Relaxed structures: InSnSb

Films of InSnSb with (11-20) faces were cut to different thicknesses. Each has the bulk's composition, and bare surfaces. The in-plane lattice was held at the bulk's, and all atoms relaxed.

The (11-20) surface of InSnSb (P63mc), 4.2 Å film, relaxed in PBEsol:
12
Lattice="11.0905 0 0 0 7.3494 0 0 0 15.119" pbc="T T F"
Sb 9.096 3.363 6.235
Sb 3.551 3.986 6.235
Sn 7.752 0.666 6.551
Sn 2.207 6.684 6.551
In 11.022 1.44 7.448
In 5.477 5.909 7.448
In 5.477 2.235 7.671
In 11.022 5.115 7.671
Sn 2.207 3.009 8.568
Sn 7.752 4.34 8.568
Sb 3.551 0.312 8.884
Sb 9.096 7.038 8.884

The (11-20) surface of InSnSb (P63mc), 6.4 Å film, relaxed in PBEsol:
18
Lattice="11.0905 0 0 0 7.3494 0 0 0 17.2381" pbc="T T F"
Sb 3.66 3.571 6.317
Sb 9.206 3.778 6.317
In 0.096 1.352 6.551
In 5.641 5.997 6.551
Sn 7.343 1.615 6.963
Sn 1.798 5.735 6.963
Sb 9.257 0.212 8.619
Sn 2.379 2.335 8.619
In 5.415 3.361 8.619
In 10.96 3.989 8.619
Sn 7.924 5.014 8.619
Sb 3.712 7.138 8.619
Sn 7.343 1.615 10.275
Sn 1.798 5.735 10.275
In 0.096 1.352 10.687
In 5.641 5.997 10.687
Sb 3.66 3.571 10.921
Sb 9.206 3.778 10.921

The (11-20) surface of InSnSb (P63mc), 6.4 Å film, relaxed in r2SCAN:
18
Lattice="11.228 0 0 0 7.4431 0 0 0 17.2381" pbc="T T F"
Sb 3.721 3.592 6.337
Sb 9.335 3.851 6.337
In 0.052 1.345 6.495
In 5.666 6.098 6.495
Sn 7.463 1.684 6.933
Sn 1.849 5.759 6.933
Sb 9.314 0.246 8.619
Sn 2.421 2.324 8.619
In 5.529 3.416 8.619
In 11.143 4.027 8.619
Sn 8.035 5.119 8.619
Sb 3.7 7.197 8.619
Sn 7.463 1.684 10.306
Sn 1.849 5.759 10.306
In 0.052 1.345 10.743
In 5.666 6.098 10.743
Sb 3.721 3.592 10.901
Sb 9.335 3.851 10.901

The (11-20) surface of InSnSb (P63mc), 8.5 Å film, relaxed in PBEsol:
24
Lattice="11.0905 0 0 0 7.3494 0 0 0 19.3571" pbc="T T F"
Sb 3.493 3.585 6.339
Sb 9.039 3.764 6.339
In 0.111 1.597 6.592
In 5.657 5.752 6.592
Sn 7.475 1.383 6.87
Sn 1.93 5.966 6.87
Sb 3.853 0.064 8.528
In 5.418 2.78 8.494
In 10.963 4.569 8.494
Sb 9.399 7.285 8.528
Sn 2.118 2.496 8.777
Sn 7.663 4.853 8.777
Sn 7.663 1.179 10.58
Sn 2.118 6.171 10.58
Sb 9.399 3.611 10.829
Sb 3.853 3.739 10.829
In 10.963 0.895 10.863
In 5.418 6.455 10.863
Sn 1.93 2.292 12.487
Sn 7.475 5.058 12.487
In 5.657 2.077 12.765
In 0.111 5.272 12.765
Sb 9.039 0.089 13.018
Sb 3.493 7.26 13.018

The (11-20) surface of InSnSb (P63mc), 8.5 Å film, relaxed in r2SCAN:
24
Lattice="11.228 0 0 0 7.4431 0 0 0 19.3571" pbc="T T F"
Sb 3.645 3.638 6.212
Sb 9.259 3.805 6.212
In 0.006 1.409 6.56
In 5.62 6.034 6.56
Sn 7.615 1.47 6.762
Sn 2.001 5.973 6.762
In 5.535 2.88 8.392
In 11.149 4.563 8.392
Sn 2.215 2.485 8.509
Sn 7.829 4.958 8.509
Sb 9.347 0.038 8.652
Sb 3.733 7.405 8.652
Sb 3.733 3.684 10.705
Sb 9.347 3.76 10.705
Sn 7.829 1.236 10.848
Sn 2.215 6.207 10.848
In 11.149 0.842 10.965
In 5.535 6.602 10.965
Sn 2.001 2.252 12.595
Sn 7.615 5.191 12.595
In 5.62 2.312 12.797
In 0.006 5.131 12.797
Sb 9.259 0.083 13.146
Sb 3.645 7.36 13.146
